Relaxed structures: ZrSn2S3Se3

A uniaxial stress strained ZrSn2S3Se3 along [11-20]. Positive strain is tensile. The atoms and the rest of the lattice relaxed, so that the only stress is the imposed one.

ZrSn2S3Se3 (P3m1), relaxed in LDA (VASP):
{"group": "P3m1", "cell": {"a": 3.698, "c": 17.454}, "sites": [["S", "1b", "1/3", "2/3", 0.084], ["S", "1b", "1/3", "2/3", 0.7577], ["S", "1c", "2/3", "1/3", 0.2417], ["Se", "1b", "1/3", "2/3", 0.4175], ["Se", "1c", "2/3", "1/3", 0.5818], ["Se", "1c", "2/3", "1/3", 0.9127], ["Sn", "1a", 0, 0, 0.3252], ["Sn", "1a", 0, 0, 0.6741], ["Zr", "1a", 0, 0, 0.0053]]}

ZrSn2S3Se3 (P3m1), relaxed in r2SCAN+D3(BJ)-ATM (our DFT code):
{"group": "P3m1", "cell": {"a": 3.742, "c": 18.314}, "sites": [["S", "1b", "1/3", "2/3", 0.0814], ["S", "1b", "1/3", "2/3", 0.7524], ["S", "1c", "2/3", "1/3", 0.2458], ["Se", "1b", "1/3", "2/3", 0.4117], ["Se", "1c", "2/3", "1/3", 0.5865], ["Se", "1c", "2/3", "1/3", 0.9179], ["Sn", "1a", 0, 0, 0.3246], ["Sn", "1a", 0, 0, 0.6737], ["Zr", "1a", 0, 0, 0.006]]}

ZrSn2S3Se3 (P3m1), relaxed in SCAN+rVV10 (VASP):
{"group": "P3m1", "cell": {"a": 3.742, "c": 18.232}, "sites": [["S", "1b", "1/3", "2/3", 0.0816], ["S", "1b", "1/3", "2/3", 0.7529], ["S", "1c", "2/3", "1/3", 0.2457], ["Se", "1b", "1/3", "2/3", 0.4124], ["Se", "1c", "2/3", "1/3", 0.5859], ["Se", "1c", "2/3", "1/3", 0.9174], ["Sn", "1a", 0, 0, 0.3246], ["Sn", "1a", 0, 0, 0.6736], ["Zr", "1a", 0, 0, 0.0059]]}

ZrSn2S3Se3 (P3m1), relaxed in sX-LDA (VASP):
{"group": "P3m1", "cell": {"a": 3.71, "c": 17.895}, "sites": [["S", "1b", "1/3", "2/3", 0.0822], ["S", "1b", "1/3", "2/3", 0.7535], ["S", "1c", "2/3", "1/3", 0.2453], ["Se", "1b", "1/3", "2/3", 0.413], ["Se", "1c", "2/3", "1/3", 0.5857], ["Se", "1c", "2/3", "1/3", 0.9162], ["Sn", "1a", 0, 0, 0.3251], ["Sn", "1a", 0, 0, 0.6737], ["Zr", "1a", 0, 0, 0.0053]]}

ZrSn2S3Se3 (P3m1), -0.75% uniaxial strain along [11-20], relaxed in r2SCAN+D3(BJ) (our DFT code):
{"group": "Cm", "cell": {"a": 6.485, "b": 3.71, "c": 18.211, "beta": 90.09}, "sites": [["S", "2a", 0.1663, 0.5, 0.2469], ["S", "2a", 0.1671, 0.5, 0.9178], ["S", "2a", 0.3337, 0, 0.7548], ["Se", "2a", 0.1667, 0.5, 0.5877], ["Se", "2a", 0.3331, 0, 0.0828], ["Se", "2a", 0.3333, 0, 0.4142], ["Sn", "2a", 0, 0, 0.6755], ["Sn", "2a", 0.4999, 0.5, 0.3263], ["Zr", "2a", 0.4998, 0.5, 0.994]]}

ZrSn2S3Se3 (P3m1), -0.75% uniaxial strain along [11-20], relaxed in rVV10 (our DFT code):
{"group": "Cm", "cell": {"a": 6.608, "b": 3.78, "c": 18.002, "beta": 90.08}, "sites": [["S", "2a", 0.1663, 0.5, 0.2441], ["S", "2a", 0.1671, 0.5, 0.9171], ["S", "2a", 0.3336, 0, 0.7573], ["Se", "2a", 0.1667, 0.5, 0.5838], ["Se", "2a", 0.3332, 0, 0.0848], ["Se", "2a", 0.3333, 0, 0.4178], ["Sn", "2a", 0, 0, 0.3264], ["Sn", "2a", 0.4999, 0.5, 0.6751], ["Zr", "2a", 0.4998, 0.5, 0.9937]]}

ZrSn2S3Se3 (P3m1), -0.75% uniaxial strain along [11-20], relaxed in LDA (VASP):
{"group": "Cm", "cell": {"a": 6.415, "b": 3.67, "c": 17.495, "beta": 90.1}, "sites": [["S", "2a", 0.1666, 0.5, 0.2422], ["S", "2a", 0.1672, 0.5, 0.9158], ["S", "2a", 0.3334, 0, 0.7585], ["Se", "2a", 0.1668, 0.5, 0.5827], ["Se", "2a", 0.3331, 0, 0.0873], ["Se", "2a", 0.3332, 0, 0.4182], ["Sn", "2a", 0, 0, 0.3258], ["Sn", "2a", 0.4999, 0.5, 0.675], ["Zr", "2a", 0.4998, 0.5, 0.9947]]}

ZrSn2S3Se3 (P3m1), -0.75% uniaxial strain along [11-20], relaxed in r2SCAN+D3(BJ)-ATM (our DFT code):
{"group": "Cm", "cell": {"a": 6.492, "b": 3.713, "c": 18.349, "beta": 90.09}, "sites": [["S", "2a", 0.1662, 0.5, 0.2475], ["S", "2a", 0.1671, 0.5, 0.9184], ["S", "2a", 0.3338, 0, 0.7543], ["Se", "2a", 0.1667, 0.5, 0.5883], ["Se", "2a", 0.3332, 0, 0.0822], ["Se", "2a", 0.3333, 0, 0.4135], ["Sn", "2a", 0.0001, 0, 0.6755], ["Sn", "2a", 0.4999, 0.5, 0.3263], ["Zr", "2a", 0.4998, 0.5, 0.994]]}

ZrSn2S3Se3 (P3m1), -0.75% uniaxial strain along [11-20], relaxed in SCAN+rVV10 (VASP):
{"group": "Cm", "cell": {"a": 6.489, "b": 3.714, "c": 18.308, "beta": 90.02}, "sites": [["S", "2a", 0.1602, 0.5, 0.247], ["S", "2a", 0.169, 0.5, 0.919], ["S", "2a", 0.3381, 0, 0.7539], ["Se", "2a", 0.1715, 0.5, 0.5872], ["Se", "2a", 0.3268, 0, 0.4139], ["Se", "2a", 0.3344, 0, 0.0833], ["Sn", "2a", 0.0055, 0, 0.6747], ["Sn", "2a", 0.4929, 0.5, 0.3261], ["Zr", "2a", 0.0016, 0, 0.9948]]}

ZrSn2S3Se3 (P3m1), -0.75% uniaxial strain along [11-20], relaxed in HSE06+D3(BJ) (our DFT code):
{"group": "Cm", "cell": {"a": 6.407, "b": 3.666, "c": 17.52, "beta": 90.11}, "sites": [["S", "2a", 0.1663, 0.5, 0.2446], ["S", "2a", 0.167, 0.5, 0.9147], ["S", "2a", 0.3337, 0, 0.7569], ["Se", "2a", 0.1667, 0.5, 0.5841], ["Se", "2a", 0.3331, 0, 0.0865], ["Se", "2a", 0.3333, 0, 0.4175], ["Sn", "2a", 0.0001, 0, 0.675], ["Sn", "2a", 0.4999, 0.5, 0.3265], ["Zr", "2a", 0.4998, 0.5, 0.9941]]}

ZrSn2S3Se3 (P3m1), -0.75% uniaxial strain along [11-20], relaxed in sX-LDA (VASP):
{"group": "Cm", "cell": {"a": 6.438, "b": 3.682, "c": 17.934, "beta": 90.05}, "sites": [["S", "2a", 0.1664, 0.5, 0.2465], ["S", "2a", 0.1672, 0.5, 0.9176], ["S", "2a", 0.3337, 0, 0.7548], ["Se", "2a", 0.1669, 0.5, 0.5871], ["Se", "2a", 0.3328, 0, 0.0838], ["Se", "2a", 0.3331, 0, 0.4143], ["Sn", "2a", 0.0001, 0, 0.675], ["Sn", "2a", 0.4999, 0.5, 0.3263], ["Zr", "2a", 0.5, 0.5, 0.9947]]}

ZrSn2S3Se3 (P3m1), +0.75% uniaxial strain along [11-20], relaxed in r2SCAN+D3(BJ) (our DFT code):
{"group": "Cm", "cell": {"a": 6.463, "b": 3.766, "c": 18.142, "beta": 90.08}, "sites": [["S", "2a", 0.1671, 0.5, 0.7547], ["S", "2a", 0.333, 0, 0.2471], ["S", "2a", 0.3337, 0, 0.9181], ["Se", "2a", 0.1663, 0.5, 0.0827], ["Se", "2a", 0.1667, 0.5, 0.4141], ["Se", "2a", 0.3334, 0, 0.5876], ["Sn", "2a", 0, 0, 0.3263], ["Sn", "2a", 0.0001, 0, 0.6754], ["Zr", "2a", 0.4998, 0.5, 0.994]]}

ZrSn2S3Se3 (P3m1), +0.75% uniaxial strain along [11-20], relaxed in rVV10 (our DFT code):
{"group": "Cm", "cell": {"a": 6.585, "b": 3.837, "c": 17.914, "beta": 90.07}, "sites": [["S", "2a", 0.1671, 0.5, 0.7571], ["S", "2a", 0.333, 0, 0.2442], ["S", "2a", 0.3336, 0, 0.9173], ["Se", "2a", 0.1663, 0.5, 0.0848], ["Se", "2a", 0.1667, 0.5, 0.418], ["Se", "2a", 0.3335, 0, 0.5835], ["Sn", "2a", 0, 0, 0.6749], ["Sn", "2a", 0.0001, 0, 0.3265], ["Zr", "2a", 0.4996, 0.5, 0.9937]]}

ZrSn2S3Se3 (P3m1), +0.75% uniaxial strain along [11-20], relaxed in LDA (VASP):
{"group": "Cm", "cell": {"a": 6.393, "b": 3.726, "c": 17.41, "beta": 90.07}, "sites": [["S", "2a", 0.1668, 0.5, 0.7581], ["S", "2a", 0.3332, 0, 0.2424], ["S", "2a", 0.3339, 0, 0.9161], ["Se", "2a", 0.1663, 0.5, 0.0873], ["Se", "2a", 0.1664, 0.5, 0.4184], ["Se", "2a", 0.3336, 0, 0.5823], ["Sn", "2a", 0.0001, 0, 0.6747], ["Sn", "2a", 0.4999, 0.5, 0.326], ["Zr", "2a", 0.4998, 0.5, 0.9947]]}

ZrSn2S3Se3 (P3m1), +0.75% uniaxial strain along [11-20], relaxed in r2SCAN+D3(BJ)-ATM (our DFT code):
{"group": "Cm", "cell": {"a": 6.469, "b": 3.77, "c": 18.277, "beta": 90.07}, "sites": [["S", "2a", 0.1671, 0.5, 0.7541], ["S", "2a", 0.333, 0, 0.2476], ["S", "2a", 0.3337, 0, 0.9188], ["Se", "2a", 0.1662, 0.5, 0.082], ["Se", "2a", 0.1666, 0.5, 0.4135], ["Se", "2a", 0.3334, 0, 0.5883], ["Sn", "2a", 0.0001, 0, 0.6754], ["Sn", "2a", 0.5, 0.5, 0.3263], ["Zr", "2a", 0.4999, 0.5, 0.994]]}

ZrSn2S3Se3 (P3m1), +0.75% uniaxial strain along [11-20], relaxed in SCAN+rVV10 (VASP):
{"group": "Cm", "cell": {"a": 6.469, "b": 3.77, "c": 18.216, "beta": 90.01}, "sites": [["S", "2a", 0.1597, 0.5, 0.2465], ["S", "2a", 0.3346, 0, 0.0807], ["S", "2a", 0.3397, 0, 0.7527], ["Se", "2a", 0.1665, 0.5, 0.9167], ["Se", "2a", 0.1728, 0.5, 0.5858], ["Se", "2a", 0.3269, 0, 0.4132], ["Sn", "2a", 0.0073, 0, 0.6736], ["Sn", "2a", 0.4926, 0.5, 0.3256], ["Zr", "2a", 0.5, 0.5, 0.0052]]}

ZrSn2S3Se3 (P3m1), +0.75% uniaxial strain along [11-20], relaxed in HSE06+D3(BJ) (our DFT code):
{"group": "Cm", "cell": {"a": 6.386, "b": 3.721, "c": 17.452, "beta": 90.1}, "sites": [["S", "2a", 0.1671, 0.5, 0.7567], ["S", "2a", 0.3329, 0, 0.2448], ["S", "2a", 0.3337, 0, 0.915], ["Se", "2a", 0.1665, 0.5, 0.0863], ["Se", "2a", 0.1666, 0.5, 0.4174], ["Se", "2a", 0.3334, 0, 0.5841], ["Sn", "2a", 0.0001, 0, 0.6749], ["Sn", "2a", 0.4999, 0.5, 0.3266], ["Zr", "2a", 0.4998, 0.5, 0.9941]]}

ZrSn2S3Se3 (P3m1), +0.75% uniaxial strain along [11-20], relaxed in sX-LDA (VASP):
{"group": "Cm", "cell": {"a": 6.416, "b": 3.738, "c": 17.855, "beta": 90.05}, "sites": [["S", "2a", 0.1671, 0.5, 0.7546], ["S", "2a", 0.333, 0, 0.2466], ["S", "2a", 0.3339, 0, 0.918], ["Se", "2a", 0.1663, 0.5, 0.0837], ["Se", "2a", 0.1665, 0.5, 0.4143], ["Se", "2a", 0.3336, 0, 0.5869], ["Sn", "2a", 0.0001, 0, 0.6748], ["Sn", "2a", 0.4999, 0.5, 0.3264], ["Zr", "2a", 0.4997, 0.5, 0.9947]]}

ZrSn2S3Se3 (P3m1), +1.5% uniaxial strain along [11-20], relaxed in r2SCAN+D3(BJ) (our DFT code):
{"group": "Cm", "cell": {"a": 6.451, "b": 3.794, "c": 18.105, "beta": 90.16}, "sites": [["S", "2a", 0.1676, 0.5, 0.7546], ["S", "2a", 0.3325, 0, 0.2471], ["S", "2a", 0.3341, 0, 0.9183], ["Se", "2a", 0.166, 0.5, 0.0826], ["Se", "2a", 0.1666, 0.5, 0.4142], ["Se", "2a", 0.3335, 0, 0.5876], ["Sn", "2a", 0.0002, 0, 0.6753], ["Sn", "2a", 0.4999, 0.5, 0.3264], ["Zr", "2a", 0.4996, 0.5, 0.994]]}

ZrSn2S3Se3 (P3m1), +1.5% uniaxial strain along [11-20], relaxed in rVV10 (our DFT code):
{"group": "Cm", "cell": {"a": 6.574, "b": 3.866, "c": 17.868, "beta": 90.13}, "sites": [["S", "2a", 0.1677, 0.5, 0.757], ["S", "2a", 0.3326, 0, 0.2443], ["S", "2a", 0.3341, 0, 0.9175], ["Se", "2a", 0.1661, 0.5, 0.0848], ["Se", "2a", 0.1665, 0.5, 0.4181], ["Se", "2a", 0.3337, 0, 0.5833], ["Sn", "2a", 0, 0, 0.3266], ["Sn", "2a", 0.0002, 0, 0.6748], ["Zr", "2a", 0.4992, 0.5, 0.9937]]}

ZrSn2S3Se3 (P3m1), +1.5% uniaxial strain along [11-20], relaxed in LDA (VASP):
{"group": "Cm", "cell": {"a": 6.382, "b": 3.753, "c": 17.367, "beta": 90.13}, "sites": [["S", "2a", 0.1671, 0.5, 0.7579], ["S", "2a", 0.3329, 0, 0.2425], ["S", "2a", 0.3344, 0, 0.9163], ["Se", "2a", 0.1659, 0.5, 0.0873], ["Se", "2a", 0.1661, 0.5, 0.4185], ["Se", "2a", 0.334, 0, 0.5821], ["Sn", "2a", 0.0003, 0, 0.6745], ["Sn", "2a", 0.4998, 0.5, 0.3261], ["Zr", "2a", 0.4995, 0.5, 0.9947]]}

ZrSn2S3Se3 (P3m1), +1.5% uniaxial strain along [11-20], relaxed in r2SCAN+D3(BJ)-ATM (our DFT code):
{"group": "Cm", "cell": {"a": 6.458, "b": 3.798, "c": 18.24, "beta": 90.14}, "sites": [["S", "2a", 0.1676, 0.5, 0.754], ["S", "2a", 0.3325, 0, 0.2477], ["S", "2a", 0.3341, 0, 0.9189], ["Se", "2a", 0.1659, 0.5, 0.082], ["Se", "2a", 0.1666, 0.5, 0.4135], ["Se", "2a", 0.3335, 0, 0.5882], ["Sn", "2a", 0.0002, 0, 0.6753], ["Sn", "2a", 0.4999, 0.5, 0.3263], ["Zr", "2a", 0.4997, 0.5, 0.994]]}

ZrSn2S3Se3 (P3m1), +1.5% uniaxial strain along [11-20], relaxed in SCAN+rVV10 (VASP):
{"group": "Cm", "cell": {"a": 6.456, "b": 3.798, "c": 18.189, "beta": 90.1}, "sites": [["S", "2a", 0.1721, 0.5, 0.7547], ["S", "2a", 0.3268, 0, 0.2465], ["S", "2a", 0.3357, 0, 0.9191], ["Se", "2a", 0.1608, 0.5, 0.4132], ["Se", "2a", 0.1668, 0.5, 0.0826], ["Se", "2a", 0.3381, 0, 0.5883], ["Sn", "2a", 0.0053, 0, 0.6758], ["Sn", "2a", 0.4938, 0.5, 0.3255], ["Zr", "2a", 0.0004, 0, 0.9943]]}

ZrSn2S3Se3 (P3m1), +1.5% uniaxial strain along [11-20], relaxed in HSE06+D3(BJ) (our DFT code):
{"group": "Cm", "cell": {"a": 6.375, "b": 3.749, "c": 17.416, "beta": 90.2}, "sites": [["S", "2a", 0.1677, 0.5, 0.7566], ["S", "2a", 0.3324, 0, 0.2449], ["S", "2a", 0.3341, 0, 0.9151], ["Se", "2a", 0.1662, 0.5, 0.0863], ["Se", "2a", 0.1665, 0.5, 0.4174], ["Se", "2a", 0.3335, 0, 0.5841], ["Sn", "2a", 0.0003, 0, 0.6749], ["Sn", "2a", 0.4997, 0.5, 0.3266], ["Zr", "2a", 0.4996, 0.5, 0.9941]]}

ZrSn2S3Se3 (P3m1), +1.5% uniaxial strain along [11-20], relaxed in sX-LDA (VASP):
{"group": "Cm", "cell": {"a": 6.405, "b": 3.766, "c": 17.813, "beta": 90.09}, "sites": [["S", "2a", 0.1675, 0.5, 0.7545], ["S", "2a", 0.3326, 0, 0.2467], ["S", "2a", 0.3345, 0, 0.9181], ["Se", "2a", 0.1658, 0.5, 0.0836], ["Se", "2a", 0.1662, 0.5, 0.4144], ["Se", "2a", 0.3339, 0, 0.5869], ["Sn", "2a", 0.0003, 0, 0.6747], ["Sn", "2a", 0.4997, 0.5, 0.3264], ["Zr", "2a", 0.4995, 0.5, 0.9947]]}

ZrSn2S3Se3 (P3m1), +1.5% uniaxial strain along [11-20], other dimensions held, relaxed in r2SCAN+D3(BJ) (our DFT code):
{"group": "Cm", "cell": {"a": 6.474, "b": 3.794, "c": 18.176, "beta": 90.0}, "sites": [["S", "2a", 0.1674, 0.5, 0.2458], ["S", "2a", 0.3326, 0, 0.7525], ["S", "2a", 0.3345, 0, 0.0813], ["Se", "2a", 0.1657, 0.5, 0.9178], ["Se", "2a", 0.1658, 0.5, 0.5863], ["Se", "2a", 0.3342, 0, 0.412], ["Sn", "2a", 0.0004, 0, 0.3246], ["Sn", "2a", 0.4996, 0.5, 0.6737], ["Zr", "2a", 0.4998, 0.5, 0.006]]}

ZrSn2S3Se3 (P3m1), +1.5% uniaxial strain along [11-20], other dimensions held, relaxed in rVV10 (our DFT code):
{"group": "Cm", "cell": {"a": 6.597, "b": 3.866, "c": 17.958, "beta": 90.0}, "sites": [["S", "2a", 0.167, 0.5, 0.2435], ["S", "2a", 0.333, 0, 0.7553], ["S", "2a", 0.3346, 0, 0.082], ["Se", "2a", 0.1661, 0.5, 0.9157], ["Se", "2a", 0.1662, 0.5, 0.5824], ["Se", "2a", 0.3337, 0, 0.4162], ["Sn", "2a", 0.4999, 0.5, 0.3253], ["Sn", "2a", 0.5, 0.5, 0.6735], ["Zr", "2a", 0.4997, 0.5, 0.0062]]}

ZrSn2S3Se3 (P3m1), +1.5% uniaxial strain along [11-20], other dimensions held, relaxed in LDA (VASP):
{"group": "Cm", "cell": {"a": 6.405, "b": 3.753, "c": 17.455, "beta": 90.0}, "sites": [["S", "2a", 0.1662, 0.5, 0.2426], ["S", "2a", 0.3336, 0, 0.7571], ["S", "2a", 0.3349, 0, 0.083], ["Se", "2a", 0.1659, 0.5, 0.9132], ["Se", "2a", 0.166, 0.5, 0.5821], ["Se", "2a", 0.3338, 0, 0.4173], ["Sn", "2a", 0.0001, 0, 0.674], ["Sn", "2a", 0.4997, 0.5, 0.3255], ["Zr", "2a", 0.4999, 0.5, 0.0052]]}

ZrSn2S3Se3 (P3m1), +1.5% uniaxial strain along [11-20], other dimensions held, relaxed in r2SCAN+D3(BJ)-ATM (our DFT code):
{"group": "Cm", "cell": {"a": 6.48, "b": 3.798, "c": 18.315, "beta": 90.0}, "sites": [["S", "2a", 0.1675, 0.5, 0.2464], ["S", "2a", 0.3326, 0, 0.7519], ["S", "2a", 0.3344, 0, 0.0806], ["Se", "2a", 0.1657, 0.5, 0.9185], ["Se", "2a", 0.1658, 0.5, 0.587], ["Se", "2a", 0.3342, 0, 0.4113], ["Sn", "2a", 0.0005, 0, 0.3246], ["Sn", "2a", 0.4995, 0.5, 0.6737], ["Zr", "2a", 0.4998, 0.5, 0.0059]]}

ZrSn2S3Se3 (P3m1), +1.5% uniaxial strain along [11-20], other dimensions held, relaxed in SCAN+rVV10 (VASP):
{"group": "Cm", "cell": {"a": 6.481, "b": 3.798, "c": 18.24, "beta": 90.0}, "sites": [["S", "2a", 0.1701, 0.5, 0.2455], ["S", "2a", 0.3276, 0, 0.0814], ["S", "2a", 0.3354, 0, 0.7526], ["Se", "2a", 0.1587, 0.5, 0.9185], ["Se", "2a", 0.1693, 0.5, 0.5864], ["Se", "2a", 0.3374, 0, 0.4112], ["Sn", "2a", 0.0042, 0, 0.6737], ["Sn", "2a", 0.0047, 0, 0.3241], ["Zr", "2a", 0.4926, 0.5, 0.0065]]}

ZrSn2S3Se3 (P3m1), +1.5% uniaxial strain along [11-20], other dimensions held, relaxed in HSE06+D3(BJ) (our DFT code):
{"group": "Cm", "cell": {"a": 6.397, "b": 3.749, "c": 17.487, "beta": 90.0}, "sites": [["S", "2a", 0.1669, 0.5, 0.2438], ["S", "2a", 0.333, 0, 0.7547], ["S", "2a", 0.3346, 0, 0.0845], ["Se", "2a", 0.1657, 0.5, 0.9143], ["Se", "2a", 0.166, 0.5, 0.583], ["Se", "2a", 0.3339, 0, 0.4154], ["Sn", "2a", 0.0001, 0, 0.325], ["Sn", "2a", 0.4997, 0.5, 0.6734], ["Zr", "2a", 0.0001, 0, 0.0059]]}

ZrSn2S3Se3 (P3m1), +1.5% uniaxial strain along [11-20], other dimensions held, relaxed in sX-LDA (VASP):
{"group": "Cm", "cell": {"a": 6.426, "b": 3.766, "c": 17.9, "beta": 90.0}, "sites": [["S", "2a", 0.1673, 0.5, 0.2461], ["S", "2a", 0.3327, 0, 0.7529], ["S", "2a", 0.3346, 0, 0.0813], ["Se", "2a", 0.1657, 0.5, 0.9168], ["Se", "2a", 0.1659, 0.5, 0.5862], ["Se", "2a", 0.3341, 0, 0.4127], ["Sn", "2a", 0.0004, 0, 0.3254], ["Sn", "2a", 0.4996, 0.5, 0.6736], ["Zr", "2a", 0.4997, 0.5, 0.0052]]}
